Relaxed structures: Cd2SSe

The amount of P in Cd2SSe was varied, by putting it in place of one Se atom (site 2 of 2) in cells of 32 and 16 atoms. In each cell the atoms and the lattice relaxed.

Cd2SSe (R3m), relaxed in LDA (CP2K):
{"group": "R3m", "cell": {"a": 4.184, "c": 41.036}, "sites": [["Cd", "3a", 0, 0, 0.2532], ["Cd", "3a", 0, 0, 0.5001], ["Cd", "3a", 0, 0, 0.7468], ["Cd", "3a", 0, 0, 0.9999], ["S", "3a", 0, 0, 0.0613], ["S", "3a", 0, 0, 0.3144], ["Se", "3a", 0, 0, 0.5636], ["Se", "3a", 0, 0, 0.8105]]}

P substituting for Se (site 2 of 2) in Cd2SSe (R3m), 12.5% P, spin-polarized, relaxed in r2SCAN (VASP):
{"group": "R3m", "cell": {"a": 8.443, "c": 41.866}, "sites": [["Cd", "3a", 0, 0, 0.2503], ["Cd", "3a", 0, 0, 0.5004], ["Cd", "3a", 0, 0, 0.7462], ["Cd", "3a", 0, 0, 0.9997], ["Cd", "9b", 0.0001, 0.5001, 0.7464], ["Cd", "9b", 0.0004, 0.5002, 0.9997], ["Cd", "9b", 0.0016, 0.5008, 0.2533], ["Cd", "9b", 0.1744, 0.3489, 0.8334], ["P", "3a", 0, 0, 0.1902], ["S", "3a", 0, 0, 0.6857], ["S", "3a", 0, 0, 0.9388], ["S", "9b", 0.0001, 0.5001, 0.6858], ["S", "9b", 0.0013, 0.5007, 0.939], ["Se", "3a", 0, 0, 0.4369], ["Se", "9b", 0.0007, 0.5004, 0.4368], ["Se", "9b", 0.1683, 0.3367, 0.5228]]}

P substituting for Se (site 2 of 2) in Cd2SSe (R3m), 12.5% P, spin-polarized, relaxed in PBEsol (VASP):
{"group": "R3m", "cell": {"a": 8.372, "c": 41.515}, "sites": [["Cd", "3a", 0, 0, 0.2503], ["Cd", "3a", 0, 0, 0.5005], ["Cd", "3a", 0, 0, 0.746], ["Cd", "3a", 0, 0, 0.9996], ["Cd", "9b", 0.0002, 0.5001, 0.7464], ["Cd", "9b", 0.0004, 0.5002, 0.9997], ["Cd", "9b", 0.0017, 0.5009, 0.2533], ["Cd", "9b", 0.175, 0.35, 0.8336], ["P", "3a", 0, 0, 0.1903], ["S", "3a", 0, 0, 0.6856], ["S", "3a", 0, 0, 0.9387], ["S", "9b", 0.0001, 0.5001, 0.6858], ["S", "9b", 0.0015, 0.5008, 0.9389], ["Se", "3a", 0, 0, 0.437], ["Se", "9b", 0.0009, 0.5005, 0.4369], ["Se", "9b", 0.1686, 0.3372, 0.5228]]}

P substituting for Se (site 2 of 2) in Cd2SSe (R3m), 12.5% P, spin-polarized, relaxed in LDA (CP2K):
{"group": "R3m", "cell": {"a": 8.317, "c": 41.212}, "sites": [["Cd", "3a", 0, 0, 0.2502], ["Cd", "3a", 0, 0, 0.5006], ["Cd", "3a", 0, 0, 0.7463], ["Cd", "3a", 0, 0, 0.9997], ["Cd", "9b", 0.0001, 0.5001, 0.7467], ["Cd", "9b", 0.0005, 0.5002, 0.9997], ["Cd", "9b", 0.0017, 0.5008, 0.253], ["Cd", "9b", 0.1746, 0.3492, 0.8335], ["P", "3a", 0, 0, 0.1901], ["S", "3a", 0, 0, 0.6857], ["S", "3a", 0, 0, 0.9386], ["S", "9b", 0.0001, 0.5001, 0.6859], ["S", "9b", 0.0015, 0.5008, 0.9388], ["Se", "3a", 0, 0, 0.4371], ["Se", "9b", 0.0009, 0.5005, 0.4369], ["Se", "9b", 0.1686, 0.3373, 0.5226]]}
